Crystal record: AgTl4MnF9 (Pmc21)

The starting structure is that of Tl5TiF9 (Pmc21), with Ti replaced by Mn, and the Tl on one of its sites replaced by Ag.

Method
VASP relaxed the atoms and the lattice in PBE+U, with PBE PAW potentials (F, Mn_pv, Ag, Tl_d), a 520 eV cutoff, Gaussian smearing of 0.05 eV, U = 3.9 eV on Mn d and 3×2×4 k-points along the computed cell's own vectors. r2SCAN was run once at that geometry, with no U, from the same starting spins. The spins are collinear and spin–orbit coupling is left out, so no moment has an orbital part. An atom's moment is the part within a sphere round it, so the atoms' moments needn't add up to the cell's. In a test, such moments on V to Ni lay typically 0.2 to 0.4 μB from measured ordered moments. In a test, a search of spin orders like the one below ended with antiparallel spins for three in four known antiferromagnets, and with parallel ones for seven in eight ferromagnets.

Computing times, on virtual CPUs of a shared Intel Xeon server
Method | k-points | Work | Runs | Total CPU time
PBE+U (VASP) | 3×2×4 | 1 cell of 30 atoms, relaxed | 4 | 5.3 h
r2SCAN (VASP) | 3×2×4 | 1 cell of 30 atoms, fixed geometry | 1 | 3 h
A total includes any relaxation, mostly from another method's geometry, and further runs for band edges, spin states, other properties or references, whose cells and meshes can differ.

The PBE+U formation energy is against the pure elements, each relaxed by the same method but with no U on Mn. It includes the fitted corrections of Wang et al. (2021) that the Materials Project uses: −0.462 eV for each F and −1.668 eV for each Mn. In a test on known compounds, such values lay typically 0.05 eV per atom from measured enthalpies, and over 0.18 in one case of ten. It doesn't show whether the crystal is stable against other compounds.

Structure
The crystal is orthorhombic, Pmc21 (No. 26), with a = 7.904 Å, b = 10.896 Å, c = 6.703 Å. These and the sites are of the conventional cell, and the computed one has 30 atoms.

Element | Site | Position | Spin moment in PBE+U (μB) | Spin moment in r2SCAN (μB)
F | 2a | 0, 0.0939, 0.1140 | −0.01 | 0.02
F | 4c | 0.1668, 0.2983, 0.1783 | −0.01 | 0.02
F | 2b | 1/2, 0.0667, 0.1247 | 0.00 | 0.00
F | 2b | 1/2, 0.5535, 0.3625 | 0.00 | 0.00
F | 4c | 0.1667, 0.1995, 0.8226 | −0.01 | 0.02
F | 2a | 0, 0.5964, 0.3860 | −0.01 | 0.02
F | 2b | 1/2, 0.2432, 0.5539 | 0.00 | 0.00
Mn | 2a | 0, 0.2489, 0.0009 | 3.00 | 2.83
Ag | 2b | 1/2, 0.2356, 0.9269 | −0.01 | 0.00
Tl | 4c | 0.2657, 0.5775, 0.0653 | 0.00 | 0.00
Tl | 4c | 0.2680, 0.0839, 0.4288 | 0.00 | 0.00

Results
Property | Method and value
Net spin moment of the 30-atom cell | PBE+U gives 6.00 μB, r2SCAN gives 6.01 μB
Formation energy | PBE+U gives −2.144 eV/atom
Volume | PBE+U gives 19.24 Å³ per atom

In PBE+U the state given has parallel spins, and a gap at the computed k-points. Its spins started with sizes of 5 μB on Mn. The crystal was first relaxed from a start with parallel spins, and one other pattern of signs was then tried at that geometry. The first state is the one given. The other had antiparallel spins that cancel, and lay within 1 meV per atom of Mn of it, above or below. So small a difference leaves the true order open. The relaxation kept the symmetry of the atoms and their starting spins. Any distortions of under 0.02 Å were then averaged out.